Relaxed structures: ZrNbN2

Biaxial strain was applied to ZrNbN2 in the (001) plane. Positive strain is tensile. The atoms and the rest of the lattice relaxed, so that the only stress is the imposed one.

ZrNbN2 (P4/mmm), -0.5% biaxial strain in the (001) plane, relaxed in PBEsol (Quantum ESPRESSO):
{"group": "P4/mmm", "cell": {"a": 3.141, "c": 4.473}, "sites": [["N", "1b", 0, 0, 0.5], ["N", "1c", 0.5, 0.5, 0], ["Nb", "1d", 0.5, 0.5, 0.5], ["Zr", "1a", 0, 0, 0]]}

ZrNbN2 (P4/mmm), +0.5% biaxial strain in the (001) plane, relaxed in PBEsol (Quantum ESPRESSO):
{"group": "P4/mmm", "cell": {"a": 3.172, "c": 4.453}, "sites": [["N", "1b", 0, 0, 0.5], ["N", "1c", 0.5, 0.5, 0], ["Nb", "1d", 0.5, 0.5, 0.5], ["Zr", "1a", 0, 0, 0]]}

ZrNbN2 (P4/mmm), +1% biaxial strain in the (001) plane, relaxed in PBEsol (Quantum ESPRESSO):
{"group": "P4/mmm", "cell": {"a": 3.188, "c": 4.442}, "sites": [["N", "1b", 0, 0, 0.5], ["N", "1c", 0.5, 0.5, 0], ["Nb", "1d", 0.5, 0.5, 0.5], ["Zr", "1a", 0, 0, 0]]}

ZrNbN2 (P4/mmm), +1% biaxial strain in the (001) plane, other dimensions held, relaxed in PBEsol (Quantum ESPRESSO):
{"group": "P4/mmm", "cell": {"a": 3.188, "c": 4.463}, "sites": [["N", "1b", 0, 0, 0.5], ["N", "1c", 0.5, 0.5, 0], ["Nb", "1d", 0.5, 0.5, 0.5], ["Zr", "1a", 0, 0, 0]]}
